Relaxed structures: Pb2TiSnO6

In Pb2TiSnO6, every Sn atom was replaced by Zr or Hf. Each began in the structure of Pb2TiSnO6, and the atoms and the lattice relaxed within its symmetry.

Pb2TiSnO6 (P4/mmm), unstable to distortion according to a learned potential, relaxed in WC (SIESTA):
{"group": "P4/mmm", "cell": {"a": 4.034, "c": 7.999}, "sites": [["O", "2e", 0, 0.5, 0.5], ["O", "2f", 0, 0.5, 0], ["O", "2g", 0, 0, 0.2607], ["Pb", "2h", 0.5, 0.5, 0.2604], ["Sn", "1a", 0, 0, 0], ["Ti", "1b", 0, 0, 0.5]]}

Pb2TiZrO6 (P4/mmm), unstable to distortion according to a learned potential, relaxed in r2SCAN (VASP):
{"group": "P4/mmm", "cell": {"a": 4.072, "c": 8.062}, "sites": [["O", "2e", 0, 0.5, 0.5], ["O", "2f", 0, 0.5, 0], ["O", "2g", 0, 0, 0.2629], ["Pb", "2h", 0.5, 0.5, 0.264], ["Ti", "1b", 0, 0, 0.5], ["Zr", "1a", 0, 0, 0]]}

Pb2TiZrO6 (P4/mmm), unstable to distortion according to a learned potential, relaxed in WC (SIESTA):
{"group": "P4/mmm", "cell": {"a": 4.063, "c": 8.037}, "sites": [["O", "2e", 0, 0.5, 0.5], ["O", "2f", 0, 0.5, 0], ["O", "2g", 0, 0, 0.2625], ["Pb", "2h", 0.5, 0.5, 0.2633], ["Ti", "1b", 0, 0, 0.5], ["Zr", "1a", 0, 0, 0]]}

Pb2TiHfO6 (P4/mmm), unstable to distortion according to a learned potential, relaxed in WC (SIESTA):
{"group": "P4/mmm", "cell": {"a": 4.044, "c": 8.004}, "sites": [["Hf", "1a", 0, 0, 0], ["O", "2e", 0, 0.5, 0.5], ["O", "2f", 0, 0.5, 0], ["O", "2g", 0, 0, 0.2606], ["Pb", "2h", 0.5, 0.5, 0.2615], ["Ti", "1b", 0, 0, 0.5]]}
